Relaxed structures: PbCdSSe

Biaxial strain was applied to PbCdSSe in the (0001) plane. Positive strain is tensile. Indices refer to the conventional cell of the ordered crystal (R3m). The atoms and the rest of the lattice relaxed, so that the only stress is the imposed one.

PbCdSSe (R3m), relaxed in vdW-DF-C09 (SIESTA):
{"group": "R3m", "cell": {"a": 4.021, "c": 20.892}, "sites": [["Cd", "3a", 0, 0, 0.813], ["Pb", "3a", 0, 0, 0.9879], ["S", "3a", 0, 0, 0.4143], ["Se", "3a", 0, 0, 0.2271]]}

PbCdSSe (R3m), -1.5% biaxial strain in the (0001) plane, relaxed in r2SCAN+rVV10 (VASP):
{"group": "R3m", "cell": {"a": 3.957, "c": 21.194}, "sites": [["Cd", "3a", 0, 0, 0.1867], ["Pb", "3a", 0, 0, 0.0126], ["S", "3a", 0, 0, 0.5866], ["Se", "3a", 0, 0, 0.7719]]}

PbCdSSe (R3m), -1.5% biaxial strain in the (0001) plane, relaxed in rev-vdW-DF2 (VASP):
{"group": "R3m", "cell": {"a": 3.977, "c": 21.245}, "sites": [["Cd", "3a", 0, 0, 0.8132], ["Pb", "3a", 0, 0, 0.9875], ["S", "3a", 0, 0, 0.4134], ["Se", "3a", 0, 0, 0.2281]]}

PbCdSSe (R3m), -1.5% biaxial strain in the (0001) plane, relaxed in vdW-DF-C09 (SIESTA):
{"group": "R3m", "cell": {"a": 3.96, "c": 21.14}, "sites": [["Cd", "3a", 0, 0, 0.1866], ["Pb", "3a", 0, 0, 0.012], ["S", "3a", 0, 0, 0.5863], ["Se", "3a", 0, 0, 0.7729]]}

PbCdSSe (R3m), +1.5% biaxial strain in the (0001) plane, relaxed in r2SCAN+rVV10 (VASP):
{"group": "R3m", "cell": {"a": 4.078, "c": 20.757}, "sites": [["Cd", "3a", 0, 0, 0.8119], ["Pb", "3a", 0, 0, 0.9868], ["S", "3a", 0, 0, 0.4151], ["Se", "3a", 0, 0, 0.2286]]}

PbCdSSe (R3m), +1.5% biaxial strain in the (0001) plane, relaxed in rev-vdW-DF2 (VASP):
{"group": "R3m", "cell": {"a": 4.098, "c": 20.793}, "sites": [["Cd", "3a", 0, 0, 0.1882], ["Pb", "3a", 0, 0, 0.013], ["S", "3a", 0, 0, 0.585], ["Se", "3a", 0, 0, 0.7715]]}

PbCdSSe (R3m), +1.5% biaxial strain in the (0001) plane, relaxed in vdW-DF-C09 (SIESTA):
{"group": "R3m", "cell": {"a": 4.08, "c": 20.661}, "sites": [["Cd", "3a", 0, 0, 0.1875], ["Pb", "3a", 0, 0, 0.0121], ["S", "3a", 0, 0, 0.5851], ["Se", "3a", 0, 0, 0.7729]]}

PbCdSSe (R3m), +3% biaxial strain in the (0001) plane, relaxed in r2SCAN+rVV10 (VASP):
{"group": "R3m", "cell": {"a": 4.138, "c": 20.563}, "sites": [["Cd", "3a", 0, 0, 0.8107], ["Pb", "3a", 0, 0, 0.9863], ["S", "3a", 0, 0, 0.4163], ["Se", "3a", 0, 0, 0.229]]}

PbCdSSe (R3m), +3% biaxial strain in the (0001) plane, relaxed in rev-vdW-DF2 (VASP):
{"group": "R3m", "cell": {"a": 4.158, "c": 20.586}, "sites": [["Cd", "3a", 0, 0, 0.1892], ["Pb", "3a", 0, 0, 0.0135], ["S", "3a", 0, 0, 0.5839], ["Se", "3a", 0, 0, 0.7711]]}

PbCdSSe (R3m), +3% biaxial strain in the (0001) plane, relaxed in vdW-DF-C09 (SIESTA):
{"group": "R3m", "cell": {"a": 4.141, "c": 20.419}, "sites": [["Cd", "3a", 0, 0, 0.1882], ["Pb", "3a", 0, 0, 0.0123], ["S", "3a", 0, 0, 0.5844], ["Se", "3a", 0, 0, 0.7729]]}

PbCdSSe (R3m), +3% biaxial strain in the (0001) plane, other dimensions held, relaxed in r2SCAN+rVV10 (VASP):
{"group": "R3m", "cell": {"a": 4.138, "c": 20.97}, "sites": [["Cd", "3a", 0, 0, 0.809], ["Pb", "3a", 0, 0, 0.9845], ["S", "3a", 0, 0, 0.4181], ["Se", "3a", 0, 0, 0.2308]]}

PbCdSSe (R3m), +3% biaxial strain in the (0001) plane, other dimensions held, relaxed in rev-vdW-DF2 (VASP):
{"group": "R3m", "cell": {"a": 4.158, "c": 21.014}, "sites": [["Cd", "3a", 0, 0, 0.1908], ["Pb", "3a", 0, 0, 0.0152], ["S", "3a", 0, 0, 0.5823], ["Se", "3a", 0, 0, 0.7695]]}

PbCdSSe (R3m), +3% biaxial strain in the (0001) plane, other dimensions held, relaxed in vdW-DF-C09 (SIESTA):
{"group": "R3m", "cell": {"a": 4.141, "c": 20.891}, "sites": [["Cd", "3a", 0, 0, 0.1887], ["Pb", "3a", 0, 0, 0.0132], ["S", "3a", 0, 0, 0.5838], ["Se", "3a", 0, 0, 0.7719]]}
